Relaxed structures: WMoSeTe3

One point defect at a time was put into WMoSeTe3: W vacancy; Se interstitial; O interstitial. The perfect cell has 24 atoms. Its lattice was held, and the atoms relaxed.

A neutral W vacancy in WMoSeTe3 (P3m1), 24-atom cell, relaxed in rev-vdW-DF2 (VASP):
{"group": "P3m1", "cell": {"a": 6.955, "c": 13.816}, "sites": [["Mo", "1b", "1/3", "2/3", 0.2384], ["Mo", "3d", 0.3329, 0.1665, 0.2386], ["Se", "1a", 0, 0, 0.1226], ["Se", "3d", 0.5004, 0.0008, 0.1226], ["Te", "1a", 0, 0, 0.373], ["Te", "1b", "1/3", "2/3", 0.6129], ["Te", "1b", "1/3", "2/3", 0.8979], ["Te", "3d", 0.3239, 0.162, 0.882], ["Te", "3d", 0.3257, 0.1628, 0.6276], ["Te", "3d", 0.5002, 0.0003, 0.3726], ["W", "3d", 0.0245, 0.5122, 0.7553]]}

A neutral Se interstitial in WMoSeTe3 (P3m1), 24-atom cell, relaxed in rev-vdW-DF2 (VASP):
{"group": "P3m1", "cell": {"a": 6.955, "c": 13.816}, "sites": [["Mo", "1b", "1/3", "2/3", 0.2132], ["Mo", "3d", 0.3315, 0.1657, 0.2238], ["Se", "1a", 0, 0, 0.1094], ["Se", "1c", "2/3", "1/3", 0.4958], ["Se", "3d", 0.5032, 0.0063, 0.1073], ["Te", "1a", 0, 0, 0.3605], ["Te", "1b", "1/3", "2/3", 0.6322], ["Te", "1b", "1/3", "2/3", 0.9052], ["Te", "3d", 0.0112, 0.5056, 0.3526], ["Te", "3d", 0.3251, 0.1626, 0.6423], ["Te", "3d", 0.3382, 0.1691, 0.9044], ["W", "1a", 0, 0, 0.7782], ["W", "3d", 0.0062, 0.5031, 0.7705]]}

A neutral O interstitial in WMoSeTe3 (P3m1), 24-atom cell, relaxed in rev-vdW-DF2 (VASP):
25
Lattice="-3.4777 6.0236 0 -3.4777 -6.0236 0 0 0 13.8156" pbc="T T T"
Se -2.066 0.53 1.463
Se -5.367 1.013 1.604
Se -3.474 -1.931 1.708
Se -3.484 3.973 1.747
O -1.618 2.101 2.352
Mo -3.564 1.786 3.195
Mo -1.729 -1.095 3.343
Mo -5.19 -0.876 3.31
Mo -3.282 -3.879 3.389
Te -1.644 0.967 5.112
Te -3.383 3.887 5.086
Te -3.46 -1.927 5.229
Te -5.167 1.024 5.256
Te -3.485 -4.059 8.548
Te -1.736 -1.052 8.545
Te -5.221 -1.043 8.544
Te -3.477 1.96 8.552
W -3.488 -2.051 10.388
W -5.225 0.959 10.395
W -1.743 0.955 10.393
W -3.469 3.97 10.388
Te -3.491 -4.058 12.242
Te -1.738 -1.065 12.22
Te -5.22 -1.047 12.245
Te -3.485 1.965 12.236
